Relaxed structures: In2Al4N3P3

One point defect at a time was put into In2Al4N3P3: N vacancy (site 2 of 3); Al vacancy (site 3 of 4). The perfect cell has 48 atoms. Its lattice was held, and the atoms relaxed.

In2Al4N3P3 (P3m1), relaxed in r2SCAN+D3(BJ)-ATM:
{"group": "P3m1", "cell": {"a": 3.619, "c": 17.747}, "sites": [["Al", "1b", "1/3", "2/3", 0.4882], ["Al", "1b", "1/3", "2/3", 0.8058], ["Al", "1c", "2/3", "1/3", 0.6743], ["Al", "1c", "2/3", "1/3", 0.9914], ["In", "1b", "1/3", "2/3", 0.1857], ["In", "1c", "2/3", "1/3", 0.3451], ["N", "1b", "1/3", "2/3", 0.3827], ["N", "1b", "1/3", "2/3", 0.7001], ["N", "1c", "2/3", "1/3", 0.2239], ["P", "1b", "1/3", "2/3", 0.0424], ["P", "1c", "2/3", "1/3", 0.5418], ["P", "1c", "2/3", "1/3", 0.8586]]}

A neutral N vacancy (site 2 of 3) in In2Al4N3P3 (P3m1), 48-atom cell, spin-polarized, relaxed in r2SCAN:
{"group": "P3m1", "cell": {"a": 7.262, "c": 17.794}, "sites": [["Al", "1b", "1/3", "2/3", 0.1943], ["Al", "1b", "1/3", "2/3", 0.5131], ["Al", "1c", "2/3", "1/3", 0.0081], ["Al", "1c", "2/3", "1/3", 0.3263], ["Al", "3d", 0.1662, 0.3325, 0.0085], ["Al", "3d", 0.1673, 0.3346, 0.3264], ["Al", "3d", 0.3332, 0.1666, 0.1946], ["Al", "3d", 0.3352, 0.1676, 0.5122], ["In", "1b", "1/3", "2/3", 0.8147], ["In", "1c", "2/3", "1/3", 0.6551], ["In", "3d", 0.1689, 0.3377, 0.6527], ["In", "3d", 0.3335, 0.1668, 0.8128], ["N", "1b", "1/3", "2/3", 0.3002], ["N", "1c", "2/3", "1/3", 0.776], ["N", "3d", 0.1674, 0.3348, 0.7745], ["N", "3d", 0.3332, 0.1666, 0.3005], ["N", "3d", 0.3336, 0.1668, 0.6174], ["P", "1b", "1/3", "2/3", 0.9582], ["P", "1c", "2/3", "1/3", 0.1418], ["P", "1c", "2/3", "1/3", 0.4585], ["P", "3d", 0.1665, 0.333, 0.4601], ["P", "3d", 0.1666, 0.3331, 0.1418], ["P", "3d", 0.3331, 0.1666, 0.9571]]}

A neutral N vacancy (site 2 of 3) in In2Al4N3P3 (P3m1), 48-atom cell, spin-polarized, relaxed in PBEsol:
{"group": "P3m1", "cell": {"a": 7.241, "c": 17.797}, "sites": [["Al", "1b", "1/3", "2/3", 0.1945], ["Al", "1b", "1/3", "2/3", 0.5154], ["Al", "1c", "2/3", "1/3", 0.008], ["Al", "1c", "2/3", "1/3", 0.3259], ["Al", "3d", 0.1661, 0.3323, 0.0083], ["Al", "3d", 0.1675, 0.3349, 0.3263], ["Al", "3d", 0.333, 0.1665, 0.1949], ["Al", "3d", 0.3354, 0.1677, 0.5124], ["In", "1b", "1/3", "2/3", 0.8146], ["In", "1c", "2/3", "1/3", 0.6551], ["In", "3d", 0.169, 0.338, 0.6527], ["In", "3d", 0.3335, 0.1668, 0.8124], ["N", "1b", "1/3", "2/3", 0.3007], ["N", "1c", "2/3", "1/3", 0.776], ["N", "3d", 0.1675, 0.3351, 0.7743], ["N", "3d", 0.333, 0.1665, 0.3011], ["N", "3d", 0.3338, 0.1669, 0.618], ["P", "1b", "1/3", "2/3", 0.9574], ["P", "1c", "2/3", "1/3", 0.1416], ["P", "1c", "2/3", "1/3", 0.458], ["P", "3d", 0.1665, 0.3331, 0.1415], ["P", "3d", 0.167, 0.3339, 0.4602], ["P", "3d", 0.3332, 0.1666, 0.9561]]}

A neutral N vacancy (site 2 of 3) in In2Al4N3P3 (P3m1), 48-atom cell, spin-polarized, relaxed in r2SCAN+D3(BJ)-ATM:
{"group": "P3m1", "cell": {"a": 7.239, "c": 17.747}, "sites": [["Al", "1a", 0, 0, 0.1943], ["Al", "1a", 0, 0, 0.514], ["Al", "1b", "1/3", "2/3", 0.0081], ["Al", "1b", "1/3", "2/3", 0.3263], ["Al", "3d", 0.0018, 0.5009, 0.5122], ["Al", "3d", 0.332, 0.166, 0.3264], ["Al", "3d", 0.3343, 0.1672, 0.0086], ["Al", "3d", 0.5001, 0.0001, 0.1947], ["In", "1a", 0, 0, 0.8149], ["In", "1b", "1/3", "2/3", 0.655], ["In", "3d", 0.0001, 0.5, 0.8127], ["In", "3d", 0.328, 0.164, 0.6525], ["N", "1a", 0, 0, 0.3004], ["N", "1b", "1/3", "2/3", 0.776], ["N", "3d", 0.0001, 0.5001, 0.6174], ["N", "3d", 0.3316, 0.1658, 0.7744], ["N", "3d", 0.5001, 0.0002, 0.3006], ["P", "1a", 0, 0, 0.9582], ["P", "1b", "1/3", "2/3", 0.1417], ["P", "1b", "1/3", "2/3", 0.4583], ["P", "3d", 0.3332, 0.1666, 0.4601], ["P", "3d", 0.3336, 0.1668, 0.1417], ["P", "3d", 0.5001, 0.0002, 0.9569]]}

A neutral Al vacancy (site 3 of 4) in In2Al4N3P3 (P3m1), 48-atom cell, spin-polarized, relaxed in r2SCAN:
{"group": "P3m1", "cell": {"a": 7.262, "c": 17.794}, "sites": [["Al", "1b", "1/3", "2/3", 0.1949], ["Al", "1c", "2/3", "1/3", 0.0101], ["Al", "1c", "2/3", "1/3", 0.3254], ["Al", "3d", 0.1671, 0.3342, 0.328], ["Al", "3d", 0.1711, 0.3423, 0.0075], ["Al", "3d", 0.3315, 0.1658, 0.1946], ["Al", "3d", 0.3354, 0.1677, 0.5112], ["In", "1b", "1/3", "2/3", 0.7902], ["In", "1c", "2/3", "1/3", 0.6551], ["In", "3d", 0.1655, 0.331, 0.653], ["In", "3d", 0.3312, 0.1656, 0.8136], ["N", "1b", "1/3", "2/3", 0.2996], ["N", "1b", "1/3", "2/3", 0.6562], ["N", "1c", "2/3", "1/3", 0.7765], ["N", "3d", 0.16, 0.3201, 0.7763], ["N", "3d", 0.3324, 0.1662, 0.2998], ["N", "3d", 0.3348, 0.1674, 0.6155], ["P", "1b", "1/3", "2/3", 0.9475], ["P", "1c", "2/3", "1/3", 0.1423], ["P", "1c", "2/3", "1/3", 0.4566], ["P", "3d", 0.1672, 0.3344, 0.1402], ["P", "3d", 0.1778, 0.3555, 0.4601], ["P", "3d", 0.3333, 0.1667, 0.9582]]}

A neutral Al vacancy (site 3 of 4) in In2Al4N3P3 (P3m1), 48-atom cell, spin-polarized, relaxed in PBEsol:
{"group": "P3m1", "cell": {"a": 7.241, "c": 17.797}, "sites": [["Al", "1a", 0, 0, 0.1954], ["Al", "1b", "1/3", "2/3", 0.0109], ["Al", "1b", "1/3", "2/3", 0.3254], ["Al", "3d", 0.3234, 0.1617, 0.0073], ["Al", "3d", 0.3315, 0.1657, 0.3292], ["Al", "3d", 0.5011, 0.0023, 0.5099], ["Al", "3d", 0.5016, 0.0032, 0.1957], ["In", "1a", 0, 0, 0.7895], ["In", "1b", "1/3", "2/3", 0.6537], ["In", "3d", 0.3362, 0.1681, 0.6525], ["In", "3d", 0.5008, 0.0017, 0.8131], ["N", "1a", 0, 0, 0.3002], ["N", "1a", 0, 0, 0.6564], ["N", "1b", "1/3", "2/3", 0.7754], ["N", "3d", 0.0007, 0.5003, 0.6148], ["N", "3d", 0.3467, 0.1734, 0.7757], ["N", "3d", 0.5012, 0.0023, 0.3013], ["P", "1a", 0, 0, 0.9457], ["P", "1b", "1/3", "2/3", 0.1434], ["P", "1b", "1/3", "2/3", 0.4564], ["P", "3d", 0.0004, 0.5002, 0.9574], ["P", "3d", 0.2914, 0.1457, 0.4616], ["P", "3d", 0.3323, 0.1661, 0.14]]}

A neutral Al vacancy (site 3 of 4) in In2Al4N3P3 (P3m1), 48-atom cell, spin-polarized, relaxed in r2SCAN+D3(BJ)-ATM:
{"group": "P3m1", "cell": {"a": 7.239, "c": 17.747}, "sites": [["Al", "1a", 0, 0, 0.1949], ["Al", "1b", "1/3", "2/3", 0.0104], ["Al", "1b", "1/3", "2/3", 0.3253], ["Al", "3d", 0.0016, 0.5008, 0.5109], ["Al", "3d", 0.3242, 0.1621, 0.0075], ["Al", "3d", 0.3323, 0.1662, 0.3282], ["Al", "3d", 0.5011, 0.0022, 0.1948], ["In", "1a", 0, 0, 0.7903], ["In", "1b", "1/3", "2/3", 0.6549], ["In", "3d", 0.3358, 0.1679, 0.6528], ["In", "3d", 0.501, 0.002, 0.8137], ["N", "1a", 0, 0, 0.2997], ["N", "1a", 0, 0, 0.6558], ["N", "1b", "1/3", "2/3", 0.7764], ["N", "3d", 0.0014, 0.5007, 0.6153], ["N", "3d", 0.3466, 0.1733, 0.7762], ["N", "3d", 0.5007, 0.0014, 0.3001], ["P", "1a", 0, 0, 0.9471], ["P", "1b", "1/3", "2/3", 0.1426], ["P", "1b", "1/3", "2/3", 0.4564], ["P", "3d", 0.0001, 0.5, 0.9582], ["P", "3d", 0.3072, 0.1536, 0.4604], ["P", "3d", 0.3322, 0.1661, 0.1401]]}
